Relaxed structures: La2Y2N3F3

A uniaxial stress strained La2Y2N3F3 along [001]. Positive strain is tensile. Indices refer to the conventional cell of the ordered crystal (Pm). The atoms and the rest of the lattice relaxed, so that the only stress is the imposed one.

La2Y2N3F3 (Pm), -1.6% uniaxial strain along [001], relaxed in PBE (VASP):
{"group": "Pm", "cell": {"a": 6.549, "b": 3.751, "c": 7.03, "beta": 93.15}, "sites": [["F", "1a", 0.3571, 0, 0.3408], ["F", "1b", 0.0138, 0.5, 0.447], ["F", "1b", 0.6073, 0.5, 0.1837], ["La", "1a", 0.7701, 0, 0.3501], ["La", "1b", 0.1966, 0.5, 0.1113], ["N", "1a", 0.6736, 0, 0.6653], ["N", "1a", 0.9631, 0, 0.0571], ["N", "1b", 0.3658, 0.5, 0.8275], ["Y", "1a", 0.3336, 0, 0.663], ["Y", "1b", 0.7189, 0.5, 0.854]]}

La2Y2N3F3 (Pm), -0.8% uniaxial strain along [001], relaxed in PBE (VASP):
{"group": "Pm", "cell": {"a": 6.522, "b": 3.742, "c": 7.087, "beta": 93.24}, "sites": [["F", "1a", 0.3571, 0, 0.3424], ["F", "1b", 0.0148, 0.5, 0.4452], ["F", "1b", 0.6066, 0.5, 0.1835], ["La", "1a", 0.7696, 0, 0.3507], ["La", "1b", 0.197, 0.5, 0.1108], ["N", "1a", 0.6749, 0, 0.6649], ["N", "1a", 0.962, 0, 0.058], ["N", "1b", 0.3651, 0.5, 0.8275], ["Y", "1a", 0.3334, 0, 0.6627], ["Y", "1b", 0.7195, 0.5, 0.8544]]}

La2Y2N3F3 (Pm), +0.8% uniaxial strain along [001], relaxed in PBE (VASP):
{"group": "Pm", "cell": {"a": 6.466, "b": 3.726, "c": 7.201, "beta": 93.37}, "sites": [["F", "1a", 0.3573, 0, 0.3455], ["F", "1b", 0.0164, 0.5, 0.4417], ["F", "1b", 0.6053, 0.5, 0.1832], ["La", "1a", 0.7685, 0, 0.3519], ["La", "1b", 0.1976, 0.5, 0.1099], ["N", "1a", 0.6775, 0, 0.6642], ["N", "1a", 0.9602, 0, 0.0594], ["N", "1b", 0.3639, 0.5, 0.8274], ["Y", "1a", 0.3327, 0, 0.6624], ["Y", "1b", 0.7207, 0.5, 0.8546]]}

La2Y2N3F3 (Pm), +1.6% uniaxial strain along [001], relaxed in PBE (VASP):
{"group": "Pm", "cell": {"a": 6.44, "b": 3.718, "c": 7.259, "beta": 93.42}, "sites": [["F", "1a", 0.3572, 0, 0.3471], ["F", "1b", 0.0167, 0.5, 0.4399], ["F", "1b", 0.6048, 0.5, 0.1833], ["La", "1a", 0.768, 0, 0.3524], ["La", "1b", 0.1978, 0.5, 0.1094], ["N", "1a", 0.6787, 0, 0.6639], ["N", "1a", 0.9594, 0, 0.0598], ["N", "1b", 0.3634, 0.5, 0.8274], ["Y", "1a", 0.3326, 0, 0.6624], ["Y", "1b", 0.7214, 0.5, 0.8545]]}

La2Y2N3F3 (Pm), +1.6% uniaxial strain along [001], other dimensions held, relaxed in PBE (VASP):
{"group": "Pm", "cell": {"a": 6.494, "b": 3.733, "c": 7.259, "beta": 93.36}, "sites": [["F", "1a", 0.3571, 0, 0.3475], ["F", "1b", 0.0127, 0.5, 0.4372], ["F", "1b", 0.6049, 0.5, 0.1836], ["La", "1a", 0.768, 0, 0.3515], ["La", "1b", 0.197, 0.5, 0.1095], ["N", "1a", 0.6785, 0, 0.6647], ["N", "1a", 0.9607, 0, 0.0608], ["N", "1b", 0.3649, 0.5, 0.8277], ["Y", "1a", 0.3358, 0, 0.6631], ["Y", "1b", 0.7205, 0.5, 0.8545]]}
